Relaxed structures: AgTaO3

Superlattices of AgTaO3 and AgNbO3 were built with (0001) interfaces. Each has n planes of Ta and then n of Nb, and n was varied. Each stands free: its atoms and lattice relaxed, so the two kinds of layer share one in-plane lattice. The two pure crystals are given unstrained, in the same structure.

Ag2TaNbO6 (R-3), 1 + 1 superlattice, relaxed in r2SCAN (VASP):
{"group": "R-3", "cell": {"a": 5.522, "c": 13.792}, "sites": [["Ag", "6c", 0, 0, 0.25], ["Nb", "3a", 0, 0, 0], ["O", "18f", 0.0001, 0.5603, 0.75], ["Ta", "3b", 0, 0, 0.5]]}

Ag2TaNbO6 (R-3), 1 + 1 superlattice, relaxed in PBEsol (VASP):
{"group": "R-3", "cell": {"a": 5.47, "c": 13.824}, "sites": [["Ag", "6c", 0, 0, 0.2499], ["Nb", "3a", 0, 0, 0], ["O", "18f", 0.0003, 0.57, 0.75], ["Ta", "3b", 0, 0, 0.5]]}

Ag2TaNbO6 (R32), 2 + 2 superlattice, relaxed in PBEsol (VASP):
{"group": "R32", "cell": {"a": 5.47, "c": 27.647}, "sites": [["Ag", "3a", 0, 0, 0], ["Ag", "3b", 0, 0, 0.5], ["Ag", "6c", 0, 0, 0.2496], ["Nb", "6c", 0, 0, 0.125], ["O", "9d", 0, 0.5698, 0], ["O", "9e", 0, 0.57, 0.5], ["O", "18f", 0.0002, 0.4302, 0.7501], ["Ta", "6c", 0, 0, 0.375]]}

AgNbO3 (R-3c), unstable to distortion according to a learned potential, relaxed in r2SCAN (VASP):
{"group": "R-3c", "cell": {"a": 5.516, "c": 13.8}, "sites": [["Ag", "6a", 0, 0, 0.25], ["Nb", "6b", 0, 0, 0], ["O", "18e", 0, 0.4385, 0.25]]}

AgNbO3 (R-3c), unstable to distortion according to a learned potential, relaxed in PBEsol (VASP):
{"group": "R-3c", "cell": {"a": 5.461, "c": 13.833}, "sites": [["Ag", "6a", 0, 0, 0.25], ["Nb", "6b", 0, 0, 0], ["O", "18e", 0, 0.4293, 0.25]]}
